Relaxed structures: SnSi2

The crystal structure of SnSi2 was changed from C2/m to fluorite, MoSi2 type or AlB2 type. The composition was held, and the atoms and the lattice relaxed within each structure's symmetry.

SnSi2 (C2/m), relaxed in PBE (Quantum ESPRESSO):
{"group": "C2/m", "cell": {"a": 13.63, "b": 4.137, "c": 5.874, "beta": 115.08}, "sites": [["Si", "4i", 0.0848, 0, 0.6776], ["Si", "4i", 0.2417, 0, 0.6003], ["Sn", "4i", 0.0944, 0.5, 0.9537]]}

SnSi2 (P6/mmm), unstable to distortion according to a learned potential, relaxed in PBE (Quantum ESPRESSO):
{"group": "P6/mmm", "cell": {"a": 4.209, "c": 4.0}, "sites": [["Si", "2d", "1/3", "2/3", 0.5], ["Sn", "1a", 0, 0, 0]]}
